Relaxed structures: Ga3Al2N2As3

Films of Ga3Al2N2As3 with (11-20) faces were cut to different thicknesses. Each has the bulk's composition, and bare surfaces. Indices refer to the conventional cell of the ordered crystal (R3m). The in-plane lattice was held at the bulk's, and all atoms relaxed.

Ga3Al2N2As3 (R3m), relaxed in PBEsol:
{"group": "R3m", "cell": {"a": 3.654, "c": 45.753}, "sites": [["Al", "3a", 0, 0, 0.0131], ["Al", "3a", 0, 0, 0.1953], ["As", "3a", 0, 0, 0.1423], ["As", "3a", 0, 0, 0.5513], ["As", "3a", 0, 0, 0.9595], ["Ga", "3a", 0, 0, 0.3991], ["Ga", "3a", 0, 0, 0.6039], ["Ga", "3a", 0, 0, 0.7859], ["N", "3a", 0, 0, 0.3563], ["N", "3a", 0, 0, 0.7435]]}

Ga3Al2N2As3 (R3m), relaxed in r2SCAN:
{"group": "R3m", "cell": {"a": 3.671, "c": 45.563}, "sites": [["Al", "3a", 0, 0, 0.0126], ["Al", "3a", 0, 0, 0.1956], ["As", "3a", 0, 0, 0.1423], ["As", "3a", 0, 0, 0.551], ["As", "3a", 0, 0, 0.9591], ["Ga", "3a", 0, 0, 0.399], ["Ga", "3a", 0, 0, 0.6039], ["Ga", "3a", 0, 0, 0.7865], ["N", "3a", 0, 0, 0.3562], ["N", "3a", 0, 0, 0.7438]]}

The (11-20) surface of Ga3Al2N2As3 (R3m), 3.7 Å film, relaxed in PBEsol:
20
Lattice="15.3908 0.002 0 -0.8691 6.272 0 0 0 14.8284" pbc="T T F"
As 9.964 0.767 6.012
As 6.475 2.755 5.985
As 12.934 3.335 6.094
Ga 12.094 1.305 7.038
Al 8.661 2.521 7.052
Al -0.287 3.51 7.193
Ga 2.613 2.276 7.346
Ga 5.605 1.037 7.4
N 0.769 2.049 7.357
N 3.323 3.974 7.361
Ga 5.17 4.173 7.429
N 3.758 0.838 7.467
N 0.334 5.185 7.472
Ga 2.178 5.412 7.482
Al 0.148 0.374 7.635
Ga 11.659 4.441 7.79
Al 8.227 5.657 7.777
As 13.369 0.199 8.734
As 9.53 3.903 8.817
As 6.041 5.891 8.843

The (11-20) surface of Ga3Al2N2As3 (R3m), 3.7 Å film, relaxed in r2SCAN:
20
Lattice="15.3348 -0.0146 0 -0.8727 6.2976 0 0 0 14.8284" pbc="T T F"
As 9.921 0.748 6.043
As 6.434 2.745 5.989
As 12.889 3.34 6.112
Ga 12.059 1.303 7.026
Al 8.633 2.54 7.007
Al -0.277 3.528 7.189
Ga 2.602 2.281 7.348
Ga 5.58 1.029 7.407
N 0.759 2.057 7.36
N 3.3 3.984 7.357
Ga 5.144 4.178 7.421
N 3.736 0.835 7.472
N 0.323 5.206 7.468
Ga 2.166 5.43 7.481
Al 0.16 0.379 7.64
Ga 11.623 4.452 7.802
Al 8.197 5.689 7.822
As 13.325 0.192 8.717
As 9.484 3.897 8.786
As 5.998 5.893 8.84

The (11-20) surface of Ga3Al2N2As3 (R3m), 5.5 Å film, relaxed in PBEsol:
30
Lattice="15.3908 0.002 0 -0.8691 6.272 0 0 0 16.6568" pbc="T T F"
As 9.913 0.425 5.997
As 13.058 3.057 6.046
As 5.928 4.044 6.039
Ga 12.238 0.858 6.588
Al 8.291 4.486 6.636
Ga 5.293 1.837 6.712
N 3.488 1.325 6.81
N 0.386 5.242 6.884
Al -0.073 3.449 6.977
Ga 2.181 5.764 6.999
Al 0.52 0.04 8.328
As 6.714 0.688 8.328
Al 9.181 0.963 8.328
N 0.71 2.233 8.328
Ga 2.712 2.404 8.328
As 9.641 3.355 8.328
Ga 12.165 3.611 8.328
N 3.116 4.491 8.328
Ga 5.086 4.649 8.328
As 12.6 5.99 8.328
Al -0.073 3.449 9.679
Ga 2.181 5.764 9.657
N 3.488 1.325 9.847
N 0.386 5.242 9.773
Ga 5.293 1.837 9.945
Al 8.291 4.486 10.021
Ga 12.238 0.858 10.069
As 13.058 3.057 10.611
As 5.928 4.044 10.618
As 9.913 0.425 10.66

The (11-20) surface of Ga3Al2N2As3 (R3m), 5.5 Å film, relaxed in r2SCAN:
30
Lattice="15.3348 -0.0146 0 -0.8727 6.2976 0 0 0 16.6568" pbc="T T F"
As 9.877 0.399 6.007
As 5.91 4.039 6.038
As 13.014 3.046 6.052
Ga 12.197 0.851 6.573
Al 8.268 4.483 6.609
Ga 5.268 1.84 6.7
N 3.471 1.322 6.818
N 0.38 5.253 6.893
Al -0.068 3.462 6.971
Ga 2.169 5.785 6.995
Al 0.507 0.008 8.328
As 6.675 0.699 8.328
Al 9.128 0.984 8.328
N 0.705 2.269 8.328
Ga 2.695 2.413 8.328
As 9.587 3.365 8.328
Ga 12.103 3.64 8.328
N 3.105 4.519 8.328
Ga 5.07 4.684 8.328
As 12.536 6.013 8.328
Al -0.068 3.462 9.686
Ga 2.169 5.785 9.662
N 3.471 1.322 9.838
N 0.38 5.253 9.764
Ga 5.268 1.84 9.957
Al 8.268 4.483 10.048
Ga 12.197 0.851 10.083
As 13.014 3.046 10.605
As 5.91 4.039 10.619
As 9.877 0.399 10.65

The (11-20) surface of Ga3Al2N2As3 (R3m), 7.3 Å film, relaxed in PBEsol:
40
Lattice="15.3908 0.002 0 -0.8691 6.272 0 0 0 18.4851" pbc="T T F"
As 6.053 3.776 5.736
As 9.933 0.392 5.825
As 13.045 3.172 5.886
Al 8.275 4.463 6.54
Ga 12.187 1.025 6.608
Ga 5.379 1.768 6.897
N 3.566 1.246 7.068
Al -0.289 3.599 7.181
N 0.339 5.327 7.276
Ga 2.174 5.74 7.338
Ga 2.538 2.62 7.784
N 3.246 4.341 7.904
Ga 5.147 4.552 7.904
Ga 11.972 3.842 7.995
Al 9.098 1.013 8.061
N 0.666 2.337 8.248
As 9.576 3.384 8.264
Al 0.45 0.3 8.405
As 12.518 6.172 8.383
As 6.693 0.532 8.463
As 6.258 3.668 10.022
As 12.952 3.036 10.102
Al 0.015 3.436 10.08
As 10.011 0.248 10.221
N 0.231 5.473 10.237
Al 8.664 4.149 10.424
Ga 12.407 0.706 10.49
N 3.68 1.205 10.581
Ga 5.582 1.416 10.582
Ga 2.103 5.756 10.701
Ga 2.609 2.604 11.147
N 0.773 2.191 11.209
Al 0.145 0.463 11.305
N 3.131 4.382 11.417
Ga 4.944 4.904 11.589
Al 8.71 1.327 11.945
Ga 11.752 4.161 11.877
As 13.479 0.036 12.599
As 6.487 0.64 12.749
As 9.499 3.528 12.66
